Relaxed structures: TiTa3Co8

Biaxial strain was applied to TiTa3Co8 in the (001) plane. Positive strain is tensile. The atoms and the rest of the lattice relaxed, so that the only stress is the imposed one.

TiTa3Co8 (P-4m2), -1% biaxial strain in the (001) plane, spin-polarized, relaxed in PBEsol (VASP):
{"group": "P-4m2", "cell": {"a": 4.631, "c": 6.676}, "sites": [["Co", "4j", 0, 0.251, 0.3751], ["Co", "4k", 0.25, 0.5, 0.1253], ["Ta", "1a", 0, 0, 0], ["Ta", "2g", 0, 0.5, 0.7444], ["Ti", "1c", 0.5, 0.5, 0.5]]}

TiTa3Co8 (P-4m2), -2% biaxial strain in the (001) plane, spin-polarized, relaxed in PBEsol (VASP):
{"group": "P-4m2", "cell": {"a": 4.584, "c": 6.74}, "sites": [["Co", "4j", 0, 0.2512, 0.3753], ["Co", "4k", 0.25, 0.5, 0.1253], ["Ta", "1a", 0, 0, 0], ["Ta", "2g", 0, 0.5, 0.7442], ["Ti", "1c", 0.5, 0.5, 0.5]]}

TiTa3Co8 (P-4m2), -3% biaxial strain in the (001) plane, spin-polarized, relaxed in PBEsol (VASP):
{"group": "P-4m2", "cell": {"a": 4.537, "c": 6.809}, "sites": [["Co", "4j", 0, 0.2514, 0.3756], ["Co", "4k", 0.2501, 0.5, 0.1254], ["Ta", "1a", 0, 0, 0], ["Ta", "2g", 0, 0.5, 0.7442], ["Ti", "1c", 0.5, 0.5, 0.5]]}

TiTa3Co8 (P-4m2), -3% biaxial strain in the (001) plane, other dimensions held, spin-polarized, relaxed in PBEsol (VASP):
{"group": "P-4m2", "cell": {"a": 4.537, "c": 6.616}, "sites": [["Co", "4j", 0, 0.2515, 0.3754], ["Co", "4k", 0.2503, 0.5, 0.1255], ["Ta", "1a", 0, 0, 0], ["Ta", "2g", 0, 0.5, 0.7435], ["Ti", "1c", 0.5, 0.5, 0.5]]}
